TaHf2Cr4Mo (Pmmm)

TaHf2Cr4Mo was derived from TaNb2W4Mo (Pmmm; itself made from TaW3 by substitution) by replacing W by Cr, then replacing Nb by Hf.

How was it computed?
Structure relaxed by r2SCAN in our DFT code. Relaxed separately: the hybrid HSE06 (our DFT code), PBEsol (our DFT code) and the machine-learned potential MACE-MPA-0.

Computing times, on virtual CPUs of a shared AMD EPYC server
Method | k-points | One run
r2SCAN (our DFT code) | 9×9×6 | 1.7 min on 1 CPU
r2SCAN (VASP) | 9×9×6 | not given
PBEsol (our DFT code) | 9×9×6 | 69 s on 1 CPU
LAK (VASP) | 9×9×6 | not given
HSE06 (our DFT code) | 7×7×5 | 72 s on 6 CPUs
MACE-MPA-0 | n/a | under 1 s on 1 CPU
One run is the wall time to compute the 8-atom cell from scratch, at fixed geometry with those k-points, plus any analysis of its bands, orbitals and charges, which differs between methods.

r2SCAN: This metal's shear constants change too much with the k-mesh or smearing to give. The properties listed below are for a state with no moment on Cr. HSE06 tends to make a metal's bands too wide and its moments too large, so a GGA is often nearer to measurement. The density of states is a broadened average over interpolated bands, and can be 20% or more from the value at the Fermi level itself.

Where are the atoms?
The crystal is orthorhombic (Pmmm). Its primitive cell in fractional coordinates:
a, b, c = 4.526, 4.227, 6.32 Å; α, β, γ = 90°, 90°, 90°
Hf 0 0.5 0.7536
Hf 0 0.5 0.2464
Mo 0 0 0
Ta 0.5 0.5 0.5
Cr 0.5 0 0.2385
Cr 0.5 0 0.7615
Cr 0 0 0.5
Cr 0.5 0.5 0

What does the calculation predict?
Property | Method and value
Formation energy (eV/atom) | r2SCAN gives 0.458, HSE06 gives 0.916, PBEsol gives 0.290, MACE-MPA-0 gives 0.271
Volume per atom (Å³) | r2SCAN gives 15.11, HSE06 gives 15.13, PBEsol gives 14.78, MACE-MPA-0 gives 15.46
Bulk modulus (GPa) | r2SCAN gives 188, PBEsol gives 194, MACE-MPA-0 gives 148
Density of states at E_F (states/eV per atom) | r2SCAN gives 1.07, HSE06 gives 0.77, PBEsol gives 1.12
Shear modulus (GPa) | PBEsol gives 53, MACE-MPA-0 gives 58
Debye temperature from elasticity (K) | PBEsol gives 290, MACE-MPA-0 gives 303

It has no band gap in r2SCAN. It has none in HSE06 either.

What is known of its stability?
At 0 K, PBEsol finds no imaginary vibration at the zone centre, though HSE06 finds it unstable against strain. In r2SCAN it is unstable against its elements.